Trigonal CuPtCrF6 from first principles

The starting structure is that of LiPdAlF6 (P-31c), with Al replaced by Cr, Li replaced by Cu, and Pd replaced by Pt.

Method
VASP relaxed the atoms and the lattice in PBE+U, with PBE PAW potentials (F, Cr_pv, Cu, Pt), a 520 eV cutoff, Gaussian smearing of 0.05 eV, U = 3.7 eV on Cr d and 5×5×3 k-points along the computed cell's own vectors. r2SCAN was run once at that geometry, with no U, from the same starting spins. Its potential for Cr has the 3p shell in the core. The spins are collinear and spin–orbit coupling is left out, so no moment has an orbital part. An atom's moment is the part within a sphere round it, so the atoms' moments needn't add up to the cell's. In a test, such moments on V to Ni lay typically 0.2 to 0.4 μB from measured ordered moments. In a test, a search of spin orders like the one below ended with antiparallel spins for three in four known antiferromagnets, and with parallel ones for seven in eight ferromagnets.

Computing times, on virtual CPUs of a shared Intel Xeon server
Method | k-points | Work | Runs | Total CPU time
PBE+U (VASP) | 5×5×3 | 1 cell of 18 atoms, relaxed | 6 | 3 h
r2SCAN (VASP) | 5×5×3 | 1 cell of 18 atoms, fixed geometry | 1 | 88 min
A total includes any relaxation, mostly from another method's geometry, and further runs for band edges, spin states, other properties or references, whose cells and meshes can differ.

The PBE+U formation energy is against the pure elements, each relaxed by the same method but with no U on Cr. It includes the fitted corrections of Wang et al. (2021) that the Materials Project uses: −0.462 eV for each F and −1.999 eV for each Cr. In a test on known compounds, such values lay typically 0.05 eV per atom from measured enthalpies, and over 0.18 in one case of ten. It doesn't show whether the crystal is stable against other compounds.

Results
Net spin moment of the 18-atom cell: PBE+U gives 10.00 μB, r2SCAN gives 6.80 μB
Formation energy: PBE+U gives −1.896 eV/atom
Volume: PBE+U gives 13.46 Å³ per atom

In PBE+U the state given has parallel spins, and a gap at the computed k-points. Its spins started with sizes of 4 μB on Cr and 1 μB on Cu. The crystal was first relaxed from a start with parallel spins, and one other pattern of signs was then tried at that geometry. The first state is the one given. The other had antiparallel spins that cancel, and lay 315 meV per atom of Cr above it. An order that wasn't tried may lie lower. The relaxation kept the symmetry of the atoms and their starting spins. Any distortions of under 0.02 Å were then averaged out. r2SCAN reached another spin state than PBE+U did.

Structure
The crystal is trigonal, P-31c (No. 163), with a = 5.411 Å, c = 9.556 Å. These and the sites are of the conventional cell, and the computed one has 18 atoms.

Element | Site | Position | Spin moment in PBE+U (μB) | Spin moment in r2SCAN (μB)
F | 12i | 0.3644, 0.0266, 0.3632 | 0.04 | 0.01
Cr | 2d | 2/3, 1/3, 1/4 | 3.01 | 2.95
Cu | 2c | 1/3, 2/3, 1/4 | 0.29 | 0.29
Pt | 2b | 0, 0, 0 | 1.31 | 0.00